Orthorhombic IrCo7Si4 from first principles

This crystal was modelled from PtNi7Si4 (Pmm2; itself made from Ni2Si by substitution) by replacing Ni by Co, then replacing Pt by Ir.

Structure relaxed by PBEsol in the program VASP. Relaxed separately: the machine-learned potential PET-OMat-S.

Computing times, on virtual CPUs of a shared server
Method | k-points | One run
PBEsol (VASP) | 8×6×4 | 4.3 min on 16 CPUs
PET-OMat-S | n/a | under 1 s on 1 CPU
One run is the wall time to compute the 12-atom cell from scratch, at fixed geometry with those k-points, plus any analysis of its bands, orbitals and charges, which differs between methods.

A machine-learned potential finds that this structure, once disturbed, distorts and gains at least 72 meV per atom. The density of states is a broadened average over interpolated bands, and can be 20% or more from the value at the Fermi level itself. The spins were started parallel, and another order may lie lower.

data_IrCo7Si4
_symmetry_space_group_name_H-M 'Pmm2'
_symmetry_Int_Tables_number 25
_cell_length_a 3.649
_cell_length_b 4.774
_cell_length_c 7.483
_cell_angle_alpha 90
_cell_angle_beta 90
_cell_angle_gamma 90
loop_
_atom_site_label
_atom_site_fract_x
_atom_site_fract_y
_atom_site_fract_z
Si1 0.5 0.5 0.8634
Si2 0 0 0.6268
Si3 0 0.5 0.3958
Si4 0.5 0 0.1141
Co1 0 0.5 0.6939
Co2 0.5 0 0.8066
Co3 0 0.2474 0.9897
Co4 0 0 0.308
Co5 0.5 0.2481 0.5092
Ir1 0.5 0.5 0.1937

At 0 K, PET-OMat-S finds it unstable, with imaginary vibration at the zone centre (down to 123i cm⁻¹).

Property | PBEsol | PET-OMat-S
Formation energy (eV/atom) | −0.454 | −0.382
Spin moment per atom (μB) | 0.07 | n/a
Volume per atom (Å³) | 10.86 | 11.26
Density of states within 0.4 eV of E_F (states/eV per atom) | 0.98 | n/a

It has no band gap in PBEsol, and the states at the Fermi level are mainly Co d.